HgTlBiSnBr4 (Cm)

This crystal was modelled from HgTl2SnBr4 (C2/m) by replacing 50% of the Tl by Al in an ordered pattern, then replacing Al by Bi.

Method
Structure relaxed by r2SCAN in a DFT program. Relaxed separately: the hybrid HSEsol.

Computing times, on virtual CPUs of a shared Intel Xeon server
Method | k-points | One run
r2SCAN | 7×7×3 | 3.7 min on 2 CPUs
r2SCAN+D3(BJ) | 7×7×3 | 2.6 min on 2 CPUs
HSEsol | 4×4×2 | 3.1 min on 2 CPUs
One run is the wall time to compute the 8-atom cell from scratch, at fixed geometry with those k-points, plus any analysis of its bands, orbitals and charges, which differs between methods. Semilocal runs correct the energies, forces and stresses of HSEsol for a coarse k-mesh, and a single run's time leaves them out.

An atom moved by 1.6 Å as the cell relaxed, so its bonds may not be those that it was built with. The cell's proportions changed by 53% as it relaxed. A machine-learned potential finds that this structure, once disturbed, distorts and gains at least 10 meV per atom. Spin-orbit coupling is left out of the properties listed below, though the crystal holds Bi, Hg and Tl. The formation energy's elemental references include the Br2 molecule. HSEsol is HSE06's screened hybrid on PBEsol in place of PBE.

Structure
data_HgTlBiSnBr4
_symmetry_space_group_name_H-M 'Cm'
_symmetry_Int_Tables_number 8
_cell_length_a 15.579
_cell_length_b 4.879
_cell_length_c 8.296
_cell_angle_alpha 90
_cell_angle_beta 109.46
_cell_angle_gamma 90
loop_
_atom_site_label
_atom_site_fract_x
_atom_site_fract_y
_atom_site_fract_z
Br1 0.1261 0 0.4379
Br2 0.8965 0 0.5099
Br3 0.2944 0 0.0993
Br4 0.5815 0 0.7888
Sn1 0.4924 0 0.445
Hg1 0.9907 0 0.0795
Bi1 0.4224 0 0.9164
Tl1 0.6961 0 0.2231

Properties
Band gap (eV): r2SCAN gives 0.97, HSEsol gives 1.32
Formation energy (eV/atom): r2SCAN gives −0.675
Volume per atom (Å³): r2SCAN gives 37.16, HSEsol gives 35.74
Harmonic-mean electron mass (m_e): HSEsol gives 0.290

The hybrid HSE06 in a DFT program has no result, as it relaxes the crystal to another structure. The machine-learned potential PET-MAD-S 1.6 has no result, as it relaxes the crystal to another structure.

Stability
At 0 K, r2SCAN finds it unstable, with imaginary vibration at the zone centre (down to 67i cm⁻¹).